Relaxed structures: BaSiTe3

Films of BaSiTe3 with (100) faces were cut to different thicknesses. Each has the bulk's composition, and bare surfaces. Indices refer to the conventional cell of the ordered crystal (P-1). The in-plane lattice was held at the bulk's, and all atoms relaxed.

BaSiTe3 (P-1), relaxed in r2SCAN (VASP):
{"group": "P-1", "cell": {"a": 5.792, "b": 8.086, "c": 8.221, "alpha": 78.45, "beta": 85.28, "gamma": 87.49}, "sites": [["Ba", "2i", 0.228, 0.1487, 0.1843], ["Si", "2i", 0.0018, 0.3265, 0.6533], ["Te", "2i", 0.2117, 0.6036, 0.6145], ["Te", "2i", 0.235, 0.724, 0.0765], ["Te", "2i", 0.2685, 0.0844, 0.6254]]}

The (100) surface of BaSiTe3 (P-1), 5.6 Å film, relaxed in r2SCAN (VASP):
10
Lattice="8.2184 -0.1222 0 -1.5003 7.947 0 0 0 16.08" pbc="T T F"
Te 3.306 0.622 6.279
Te 6.537 5.758 6.609
Te 2.606 4.633 6.703
Ba 6.727 1.074 7.099
Si 2.866 2.409 7.939
Si 4.646 5.276 8.141
Ba 0.785 6.611 8.981
Te 4.906 3.053 9.377
Te 0.976 1.927 9.471
Te 4.206 7.063 9.801

The (100) surface of BaSiTe3 (P-1), 5.6 Å film, relaxed in PBEsol (GPAW):
10
Lattice="8.0167 0.019 0 -1.331 7.6703 0 0 0 16.08" pbc="T T F"
Te 3.219 0.538 6.323
Te 6.55 5.617 6.616
Te 2.591 4.573 6.685
Ba 6.612 1.201 7.017
Si 2.832 2.37 7.95
Si 4.626 5.197 8.13
Ba 0.846 6.366 9.063
Te 4.866 2.995 9.395
Te 0.908 1.95 9.464
Te 4.239 7.029 9.757

The (100) surface of BaSiTe3 (P-1), 11.3 Å film, relaxed in r2SCAN (VASP):
20
Lattice="8.2184 -0.1222 0 -1.5003 7.947 0 0 0 21.7279" pbc="T T F"
Te 3.179 0.674 6.303
Te 6.673 5.769 6.526
Te 2.596 4.752 6.743
Ba 6.711 1.086 6.879
Si 2.829 2.502 7.92
Si 4.768 5.265 8.007
Ba 0.706 6.691 9.193
Te 0.795 2.14 9.336
Te 4.958 3.044 9.262
Te 4.241 7.117 9.582
Te 3.668 0.498 12.146
Te 7.114 5.475 12.391
Ba 7.203 0.924 12.535
Te 2.951 4.572 12.466
Si 3.141 2.35 13.721
Si 5.081 5.113 13.808
Ba 1.198 6.529 14.849
Te 5.313 2.864 14.985
Te 1.236 1.846 15.201
Te 4.731 6.942 15.425

The (100) surface of BaSiTe3 (P-1), 11.3 Å film, relaxed in PBEsol (GPAW):
20
Lattice="8.0167 0.019 0 -1.331 7.6703 0 0 0 21.7279" pbc="T T F"
Te 3.151 0.543 6.425
Te 6.741 5.571 6.602
Te 2.657 4.618 6.82
Ba 6.651 1.143 6.914
Si 2.864 2.394 8.028
Si 4.823 5.11 8.086
Ba 0.809 6.367 9.308
Te 0.778 2.163 9.396
Te 4.98 2.922 9.401
Te 4.294 6.986 9.628
Te 3.55 0.52 12.1
Te 2.864 4.585 12.327
Te 7.066 5.343 12.332
Ba 7.035 1.139 12.42
Si 3.022 2.396 13.642
Si 4.98 5.112 13.7
Ba 1.193 6.363 14.814
Te 5.187 2.889 14.908
Te 1.103 1.935 15.126
Te 4.693 6.963 15.302

The (100) surface of BaSiTe3 (P-1), 16.9 Å film, relaxed in r2SCAN (VASP):
30
Lattice="8.2184 -0.1222 0 -1.5003 7.947 0 0 0 27.3758" pbc="T T F"
Te 3.151 0.708 6.248
Te 6.638 5.809 6.495
Te 2.567 4.788 6.694
Ba 6.666 1.122 6.836
Si 2.799 2.536 7.864
Si 4.73 5.303 7.972
Ba 0.674 6.728 9.15
Te 4.913 3.081 9.229
Te 0.758 2.179 9.267
Te 4.185 7.155 9.543
Te 3.598 0.528 12.158
Te -1.035 5.657 12.298
Ba 7.183 0.989 12.375
Te 2.941 4.644 12.48
Si 3.149 2.414 13.695
Si 5.157 5.131 13.681
Te 5.365 2.902 14.896
Ba 1.123 6.557 15.001
Te 1.123 2.011 15.078
Te 4.708 7.018 15.218
Te 4.121 0.391 17.833
Te 3.393 4.465 18.147
Te -0.671 5.489 18.109
Ba 7.632 0.818 18.226
Si 3.576 2.243 19.404
Si 5.507 5.01 19.512
Ba 1.64 6.424 20.54
Te 5.739 2.758 20.682
Te 1.669 1.737 20.881
Te 5.155 6.838 21.128

The (100) surface of BaSiTe3 (P-1), 16.9 Å film, relaxed in PBEsol (GPAW):
30
Lattice="8.0167 0.019 0 -1.331 7.6703 0 0 0 27.3758" pbc="T T F"
Te 3.152 0.542 6.394
Te 6.73 5.569 6.608
Te 2.658 4.618 6.807
Ba 6.625 1.127 6.909
Si 2.861 2.388 8.003
Si 4.812 5.108 8.092
Ba 0.812 6.379 9.289
Te 0.773 2.146 9.36
Te 4.96 2.915 9.403
Te 4.274 6.98 9.64
Te 3.535 0.492 12.178
Te -0.834 5.325 12.305
Ba 7.067 1.139 12.359
Te 2.929 4.586 12.433
Si 3.105 2.391 13.706
Si 5.125 5.055 13.669
Te 5.301 2.859 14.943
Ba 1.164 6.307 15.017
Te 1.047 2.102 15.071
Te 4.695 6.954 15.197
Te 3.957 0.466 17.736
Te 3.27 4.531 17.973
Te -0.56 5.28 18.016
Ba 7.418 1.067 18.087
Si 3.418 2.338 19.284
Si 5.369 5.058 19.373
Ba 1.606 6.318 20.467
Te 5.573 2.828 20.569
Te 1.5 1.876 20.768
Te 5.078 6.904 20.981

The (100) surface of BaSiTe3 (P-1), 22.6 Å film, relaxed in r2SCAN (VASP):
40
Lattice="8.2184 -0.1222 0 -1.5003 7.947 0 0 0 33.0238" pbc="T T F"
Te 3.097 0.773 6.17
Te 6.589 5.871 6.414
Te 2.517 4.853 6.613
Ba 6.613 1.179 6.756
Si 2.745 2.601 7.784
Si 4.681 5.364 7.89
Te 4.862 3.142 9.147
Ba 0.625 6.792 9.071
Te 0.706 2.244 9.189
Te 4.14 7.213 9.465
Te 3.565 0.586 12.078
Te -1.075 5.717 12.245
Ba 7.137 1.041 12.309
Te 2.907 4.701 12.416
Si 3.113 2.468 13.621
Si 5.117 5.187 13.627
Te 5.318 2.955 14.843
Ba 1.094 6.618 14.939
Te 1.081 2.062 14.991
Te 4.654 7.071 15.167
Te 4.049 0.405 17.857
Te -0.597 5.536 18.033
Ba 7.609 0.857 18.085
Te 3.385 4.521 18.181
Si 3.586 2.289 19.397
Si 5.59 5.008 19.403
Te 5.796 2.775 20.608
Ba 1.566 6.435 20.715
Te 1.56 1.881 20.779
Te 5.138 6.889 20.945
Te 4.563 0.263 23.559
Te -0.221 5.354 23.835
Te 3.841 4.334 23.877
Ba -0.14 0.806 23.953
Si 4.022 2.112 25.134
Si 5.958 4.875 25.239
Ba 2.091 6.297 26.267
Te 6.186 2.623 26.41
Te 2.114 1.605 26.61
Te 5.606 6.703 26.854

The (100) surface of BaSiTe3 (P-1), 22.6 Å film, relaxed in PBEsol (GPAW):
40
Lattice="8.0167 0.019 0 -1.331 7.6703 0 0 0 33.0238" pbc="T T F"
Te 3.144 0.537 6.38
Te 6.726 5.566 6.581
Te 2.648 4.613 6.783
Ba 6.621 1.128 6.888
Si 2.853 2.385 7.985
Si 4.807 5.102 8.062
Te 0.766 2.147 9.344
Ba 0.805 6.371 9.269
Te 4.954 2.914 9.38
Te 4.272 6.973 9.61
Te 3.547 0.497 12.137
Ba 7.053 1.129 12.338
Te -0.842 5.343 12.308
Te 2.929 4.59 12.419
Si 3.109 2.386 13.676
Si 5.117 5.061 13.671
Te 5.291 2.859 14.935
Te 1.05 2.059 15.025
Ba 1.177 6.336 14.991
Te 4.674 6.958 15.2
Te 3.943 0.426 17.823
Ba 7.439 1.048 18.033
Te -0.45 5.307 17.998
Te 3.325 4.526 18.089
Si 5.508 4.999 19.347
Si 3.5 2.323 19.353
Te 5.688 2.795 20.605
Te 1.442 2.023 20.716
Ba 1.563 6.256 20.686
Te 5.069 6.888 20.887
Te 4.345 0.411 23.414
Te 3.663 4.471 23.643
Te -0.166 5.219 23.68
Ba 7.812 1.014 23.755
Si 3.81 2.283 24.961
Si 5.763 4.999 25.039
Ba 1.995 6.257 26.136
Te 5.968 2.772 26.241
Te 1.89 1.818 26.443
Te 5.472 6.848 26.644
